Relaxed structures: Os4Cd3Si3

One point defect at a time was put into Os4Cd3Si3: Si vacancy (next to 2 Cd, 5 Os and 5 Si); Cd vacancy (next to 4 Cd and 8 Os); Cd-on-Os antisite (next to 5 Cd, 4 Os and 4 Si). The perfect cell has 30 atoms. Its lattice was held, and the atoms relaxed.

Os4Cd3Si3 (C2/m), relaxed in PBEsol (VASP):
{"group": "C2/m", "cell": {"a": 14.317, "b": 2.988, "c": 7.158, "beta": 102.36}, "sites": [["Cd", "2c", 0, 0, 0.5], ["Cd", "4i", 0.1902, 0, 0.5876], ["Os", "4i", 0.0994, 0.5, 0.2411], ["Os", "4i", 0.1148, 0.5, 0.859], ["Si", "2a", 0, 0, 0], ["Si", "4i", 0.2046, 0, 0.1022]]}

A neutral Si vacancy (next to 2 Cd, 5 Os and 5 Si) in Os4Cd3Si3 (C2/m), 30-atom cell, relaxed in r2SCAN (VASP):
29
Lattice="-1.4039 0 7.0849 -7.1503 -4.5126 0.1625 7.1503 -4.5126 -0.1625" pbc="T T T"
Si -0.053 -5.974 0.105
Si -0.053 -0.043 0.105
Si 0.091 -3.008 0.229
Si 2.814 -6.143 0.493
Si 2.784 -3.008 0.591
Si -4.336 -4.386 0.656
Os -1.872 -7.521 0.992
Os -1.837 -4.431 0.958
Os -1.837 -1.586 0.958
Os 1.096 -7.521 1.669
Os 1.204 -4.59 1.69
Os 1.204 -1.427 1.69
Cd 3.846 -4.566 2.807
Cd -3.304 -5.963 2.97
Cd -3.312 -3.008 2.966
Cd -0.632 -3.008 3.438
Cd -0.697 -5.977 3.507
Cd -0.697 -0.04 3.507
Cd 1.925 -3.008 4.131
Cd 1.918 -6.124 4.244
Cd -5.232 -4.406 4.406
Os -2.553 -7.521 5.428
Os -2.442 -4.261 5.484
Os -2.442 -1.756 5.484
Os 0.078 -7.521 6.001
Os 0.383 -4.562 6.037
Os 0.383 -1.455 6.037
Si 2.979 -4.589 6.237
Si -4.172 -5.94 6.4

A neutral Si vacancy (next to 2 Cd, 5 Os and 5 Si) in Os4Cd3Si3 (C2/m), 30-atom cell, relaxed in PBEsol (VASP):
29
Lattice="-1.39 0 7.0213 -7.1569 -4.4813 0.1457 7.1569 -4.4813 -0.1457" pbc="T T T"
Si -0.063 -5.938 0.091
Si -0.063 -0.037 0.091
Si 0.084 -2.988 0.213
Si 2.838 -6.106 0.505
Si 2.801 -2.988 0.615
Si -4.319 -4.35 0.651
Os -1.87 -7.469 0.995
Os -1.834 -4.397 0.956
Os -1.834 -1.578 0.956
Os 1.096 -7.469 1.667
Os 1.201 -4.565 1.685
Os 1.201 -1.41 1.685
Cd 3.857 -4.54 2.794
Cd -3.3 -5.917 2.94
Cd -3.3 -2.988 2.948
Cd -0.624 -2.988 3.418
Cd -0.696 -5.941 3.482
Cd -0.696 -0.034 3.482
Cd 1.933 -2.988 4.092
Cd 1.925 -6.081 4.202
Cd -5.232 -4.376 4.348
Os -2.542 -7.469 5.358
Os -2.434 -4.252 5.42
Os -2.434 -1.723 5.42
Os 0.107 -7.469 5.947
Os 0.396 -4.53 5.983
Os 0.396 -1.445 5.983
Si 2.987 -4.552 6.177
Si -4.17 -5.904 6.323

A neutral Cd vacancy (next to 4 Cd and 8 Os) in Os4Cd3Si3 (C2/m), 30-atom cell, relaxed in r2SCAN (VASP):
{"group": "C2/m", "cell": {"a": 14.304, "b": 9.025, "c": 7.223, "beta": 102.51}, "sites": [["Cd", "4h", 0, 0.3231, 0.5], ["Cd", "4i", 0.1111, 0, 0.5489], ["Cd", "8j", 0.1938, 0.3404, 0.5788], ["Os", "4i", 0.098, 0.5, 0.2374], ["Os", "4i", 0.1196, 0.5, 0.8629], ["Os", "8j", 0.1014, 0.175, 0.2362], ["Os", "8j", 0.1157, 0.1716, 0.8625], ["Si", "2a", 0, 0, 0], ["Si", "4g", 0, 0.3365, 0], ["Si", "4i", 0.202, 0, 0.1002], ["Si", "8j", 0.2092, 0.337, 0.1072]]}

A neutral Cd vacancy (next to 4 Cd and 8 Os) in Os4Cd3Si3 (C2/m), 30-atom cell, relaxed in PBEsol (VASP):
{"group": "C2/m", "cell": {"a": 14.317, "b": 8.963, "c": 7.158, "beta": 102.36}, "sites": [["Cd", "4h", 0, 0.3237, 0.5], ["Cd", "4i", 0.1104, 0, 0.5496], ["Cd", "8j", 0.1937, 0.3402, 0.5789], ["Os", "4i", 0.0977, 0.5, 0.2397], ["Os", "4i", 0.1197, 0.5, 0.8625], ["Os", "8j", 0.101, 0.1755, 0.2379], ["Os", "8j", 0.1152, 0.1719, 0.8625], ["Si", "2a", 0, 0, 0], ["Si", "4g", 0, 0.3368, 0], ["Si", "4i", 0.2028, 0, 0.1036], ["Si", "8j", 0.2105, 0.3375, 0.1111]]}

A neutral Cd-on-Os antisite (next to 5 Cd, 4 Os and 4 Si) in Os4Cd3Si3 (C2/m), 30-atom cell, relaxed in r2SCAN (VASP):
30
Lattice="-1.4039 0 7.0849 -7.1503 -4.5126 0.1625 7.1503 -4.5126 -0.1625" pbc="T T T"
Si 0.019 -6.134 0.163
Si 0.019 -2.891 0.163
Si 2.723 -6.001 0.684
Si -4.362 -4.513 0.717
Si 2.723 -3.024 0.684
Os -1.817 -4.513 0.881
Os -1.857 -7.555 1.069
Os -1.857 -1.47 1.069
Os 1.14 -7.598 1.696
Os 1.048 -4.513 1.693
Os 1.14 -1.427 1.696
Cd 3.826 -4.513 2.843
Cd -3.309 -6.015 2.91
Cd -3.309 -3.01 2.91
Cd -0.663 -6.128 3.443
Cd 6.414 -4.513 3.419
Cd -0.663 -2.897 3.443
Cd 1.903 -6.013 4.114
Cd 1.903 -3.012 4.114
Cd -5.29 -4.513 4.281
Cd -2.314 -4.513 5.171
Os -2.504 -7.449 5.433
Os -2.504 -1.576 5.433
Os 0.422 -7.501 6.04
Os 0.422 -1.524 6.04
Os 0.457 -4.513 6.078
Si 2.99 -4.513 6.275
Si -4.249 -6.135 6.523
Si -4.249 -2.89 6.523
Si 5.741 -4.513 6.899

A neutral Cd-on-Os antisite (next to 5 Cd, 4 Os and 4 Si) in Os4Cd3Si3 (C2/m), 30-atom cell, relaxed in PBEsol (VASP):
30
Lattice="-1.39 0 7.0213 -7.1569 -4.4813 0.1457 7.1569 -4.4813 -0.1457" pbc="T T T"
Si 0.01 -6.077 0.146
Si 0.01 -2.886 0.146
Si 2.746 -5.956 0.696
Si -4.356 -4.481 0.728
Si 2.746 -3.006 0.696
Os -1.817 -4.481 0.89
Os -1.855 -7.498 1.063
Os -1.855 -1.465 1.063
Os 1.137 -7.536 1.692
Os 1.047 -4.481 1.69
Os 1.137 -1.426 1.692
Cd 3.847 -4.481 2.836
Cd -3.311 -5.975 2.889
Cd -3.311 -2.987 2.889
Cd -0.661 -6.079 3.417
Cd 6.439 -4.481 3.396
Cd -0.661 -2.884 3.417
Cd 1.907 -5.967 4.078
Cd 1.907 -2.996 4.078
Cd -5.279 -4.481 4.234
Cd -2.309 -4.481 5.114
Os -2.483 -7.406 5.364
Os -2.483 -1.556 5.364
Os 0.434 -7.452 5.986
Os 0.457 -4.481 6.02
Os 0.434 -1.511 5.986
Si 3.001 -4.481 6.216
Si -4.236 -6.082 6.435
Si -4.236 -2.881 6.435
Si 5.754 -4.481 6.862
